Sr2GdMn3O7 (Pmmm)

The starting structure is that of Ba2EuCu3O7 (Pmmm), with Eu replaced by Gd, Cu replaced by Mn, and Ba replaced by Sr.

VASP relaxed the atoms and the lattice in PBE+U, with PBE PAW potentials (O, Mn_pv, Sr_sv, Gd), a 520 eV cutoff, Gaussian smearing of 0.05 eV, U = 3.9 eV on Mn d, U = 6 eV on Gd f and 6×6×2 k-points along the computed cell's own vectors. The spins are collinear and spin–orbit coupling is left out, so no moment has an orbital part. An atom's moment is the part within a sphere round it, so the atoms' moments needn't add up to the cell's. In a test, such moments on V to Ni lay typically 0.2 to 0.4 μB from measured ordered moments. In a test, a search of spin orders like the one below ended with antiparallel spins for three in four known antiferromagnets, and with parallel ones for seven in eight ferromagnets.

Computing times, on virtual CPUs of a shared Intel Xeon server
Method | k-points | Work | Runs | Total CPU time
PBE+U (VASP) | 6×6×2 | 1 cell of 13 atoms, relaxed | 7 | 13 h
A total includes any relaxation, mostly from another method's geometry, and further runs for band edges, spin states, other properties or references, whose cells and meshes can differ.

A machine-learned potential finds that the relaxed structure, once disturbed, distorts and gains about 32 meV per atom or more. The PBE+U formation energy is against the pure elements, each relaxed by the same method but with no U on Mn. It includes the fitted corrections of Wang et al. (2021) that the Materials Project uses: −0.687 eV for each O and −1.668 eV for each Mn. In a test on known compounds, such values lay typically 0.05 eV per atom from measured enthalpies, and over 0.18 in one case of ten. It doesn't show whether the crystal is stable against other compounds.

Net spin moment of the 13-atom cell: PBE+U gives 20.00 μB
Formation energy: PBE+U gives −2.642 eV/atom
Volume: PBE+U gives 14.02 Å³ per atom

In PBE+U the state given has parallel spins, and no gap or one of under 0.1 eV. Its spins started with sizes of 5 μB on Mn and 7 μB on Gd. The crystal was first relaxed from a start with parallel spins, and two other patterns of signs were then tried at that geometry. The first state is the one given. The nearest other had antiparallel spins that don't cancel, with a net moment of 1.98 μB for this cell, and lay 15 meV per atom of Gd or Mn above it. An order that wasn't tried may lie lower. The relaxation kept the symmetry of the atoms and their starting spins. Any distortions of under 0.02 Å were then averaged out.

The crystal is orthorhombic (Pmmm). Its 13-atom cell in extended XYZ format, in Å:
13
Lattice="3.8495 0 0 0 4.0441 0 0 0 11.7101" pbc="T T T"
O 1.925 0 4.341
O 1.925 2.022 1.933
O 0 2.022 4.447
O 0 2.022 7.263
O 1.925 0 7.369
O 1.925 2.022 9.777
O 1.925 0 0
Mn 1.925 2.022 7.713
Mn 1.925 2.022 0
Mn 1.925 2.022 3.998
Sr 0 0 9.649
Sr 0 0 2.061
Gd 0 0 5.855

Spin moments in μB, in the same order of atoms:
PBE+U: −0.01 0.03 0.00 0.00 −0.01 0.03 −0.04 4.29 3.88 4.29 −0.01 −0.01 6.85